Relaxed structures: Zr5Sn3S

One point defect at a time was put into Zr5Sn3S: Zr vacancy (8-fold site); Zr vacancy (17-fold site); Sn vacancy. The perfect cell has 36 atoms. Its lattice was held, and the atoms relaxed.

A neutral Zr vacancy (8-fold site) in Zr5Sn3S (P63/mcm), 36-atom cell, relaxed in r2SCAN:
{"group": "P312", "cell": {"a": 8.557, "c": 11.981}, "sites": [["S", "1a", 0, 0, 0], ["S", "1b", 0, 0, 0.5], ["S", "2g", 0, 0, 0.2514], ["Sn", "6l", 0.0019, 0.4012, 0.3737], ["Sn", "6l", 0.0085, 0.4068, 0.8811], ["Zr", "1d", "1/3", "2/3", 0.5], ["Zr", "1e", "2/3", "1/3", 0], ["Zr", "1f", "2/3", "1/3", 0.5], ["Zr", "2h", "1/3", "2/3", 0.2427], ["Zr", "2i", "2/3", "1/3", 0.2503], ["Zr", "6l", 0.2527, 0.007, 0.1278], ["Zr", "6l", 0.2528, 0.0019, 0.6245]]}

A neutral Zr vacancy (8-fold site) in Zr5Sn3S (P63/mcm), 36-atom cell, relaxed in PBEsol:
{"group": "P312", "cell": {"a": 8.47, "c": 11.853}, "sites": [["S", "1a", 0, 0, 0], ["S", "1b", 0, 0, 0.5], ["S", "2g", 0, 0, 0.2519], ["Sn", "6l", 0.0016, 0.4013, 0.3736], ["Sn", "6l", 0.0095, 0.4076, 0.8818], ["Zr", "1d", "1/3", "2/3", 0.5], ["Zr", "1e", "2/3", "1/3", 0], ["Zr", "1f", "2/3", "1/3", 0.5], ["Zr", "2h", "1/3", "2/3", 0.2434], ["Zr", "2i", "2/3", "1/3", 0.2496], ["Zr", "6l", 0.2508, 0.0074, 0.128], ["Zr", "6l", 0.251, 0.0015, 0.6244]]}

A neutral Zr vacancy (17-fold site) in Zr5Sn3S (P63/mcm), 36-atom cell, relaxed in r2SCAN:
{"group": "Amm2", "cell": {"a": 11.981, "b": 14.82, "c": 8.557}, "sites": [["S", "4c", 0.1245, 0, 0.0002], ["S", "4c", 0.3744, 0, 0.9952], ["Sn", "2a", 0, 0, 0.5995], ["Sn", "2b", 0.5, 0, 0.5916], ["Sn", "4c", 0.2519, 0, 0.3985], ["Sn", "4d", 0, 0.1993, 0.1997], ["Sn", "4e", 0.5, 0.1937, 0.203], ["Sn", "8f", 0.2491, 0.1999, 0.8003], ["Zr", "2a", 0, 0, 0.2533], ["Zr", "4c", 0.2513, 0, 0.7479], ["Zr", "4d", 0, 0.1259, 0.873], ["Zr", "4e", 0.5, 0.1243, 0.8732], ["Zr", "8f", 0.1246, 0.1665, 0.4998], ["Zr", "8f", 0.25, 0.124, 0.1259], ["Zr", "8f", 0.3748, 0.1686, 0.5049]]}

A neutral Zr vacancy (17-fold site) in Zr5Sn3S (P63/mcm), 36-atom cell, relaxed in PBEsol:
{"group": "Amm2", "cell": {"a": 11.853, "b": 14.671, "c": 8.47}, "sites": [["S", "4c", 0.1247, 0, 0.0002], ["S", "4c", 0.3753, 0, 0.9973], ["Sn", "2a", 0, 0, 0.5993], ["Sn", "2b", 0.5, 0, 0.5907], ["Sn", "4c", 0.2529, 0, 0.3986], ["Sn", "4d", 0, 0.1994, 0.1994], ["Sn", "4e", 0.5, 0.1924, 0.2029], ["Sn", "8f", 0.2488, 0.1998, 0.8003], ["Zr", "2a", 0, 0, 0.2517], ["Zr", "4c", 0.2513, 0, 0.7494], ["Zr", "4d", 0, 0.1252, 0.8737], ["Zr", "4e", 0.5, 0.124, 0.8728], ["Zr", "8f", 0.1247, 0.1664, 0.4994], ["Zr", "8f", 0.2501, 0.1237, 0.1251], ["Zr", "8f", 0.3748, 0.1692, 0.505]]}

A neutral Sn vacancy in Zr5Sn3S (P63/mcm), 36-atom cell, relaxed in r2SCAN:
{"group": "Amm2", "cell": {"a": 11.981, "b": 14.82, "c": 8.557}, "sites": [["S", "4c", 0.1244, 0, 0.0026], ["S", "4c", 0.3749, 0, 0.9922], ["Sn", "2a", 0, 0, 0.6008], ["Sn", "4c", 0.2533, 0, 0.3998], ["Sn", "4d", 0, 0.1997, 0.2006], ["Sn", "4e", 0.5, 0.2005, 0.1984], ["Sn", "8f", 0.2537, 0.2002, 0.8014], ["Zr", "2a", 0, 0, 0.254], ["Zr", "2b", 0.5, 0, 0.248], ["Zr", "4c", 0.244, 0, 0.7492], ["Zr", "4d", 0, 0.1264, 0.8742], ["Zr", "4e", 0.5, 0.1251, 0.8734], ["Zr", "8f", 0.1258, 0.1668, 0.5006], ["Zr", "8f", 0.2499, 0.1258, 0.1247], ["Zr", "8f", 0.3761, 0.161, 0.5023]]}

A neutral Sn vacancy in Zr5Sn3S (P63/mcm), 36-atom cell, relaxed in PBEsol:
{"group": "Amm2", "cell": {"a": 11.853, "b": 14.671, "c": 8.47}, "sites": [["S", "4c", 0.1244, 0, 0.0021], ["S", "4c", 0.3747, 0, 0.9935], ["Sn", "2a", 0, 0, 0.6008], ["Sn", "4c", 0.252, 0, 0.3994], ["Sn", "4d", 0, 0.1998, 0.2009], ["Sn", "4e", 0.5, 0.2007, 0.1981], ["Sn", "8f", 0.254, 0.2004, 0.8014], ["Zr", "2a", 0, 0, 0.2523], ["Zr", "2b", 0.5, 0, 0.2469], ["Zr", "4c", 0.2444, 0, 0.7505], ["Zr", "4d", 0, 0.1257, 0.8753], ["Zr", "4e", 0.5, 0.1238, 0.8734], ["Zr", "8f", 0.126, 0.1669, 0.5008], ["Zr", "8f", 0.2499, 0.125, 0.1239], ["Zr", "8f", 0.3764, 0.1606, 0.5022]]}
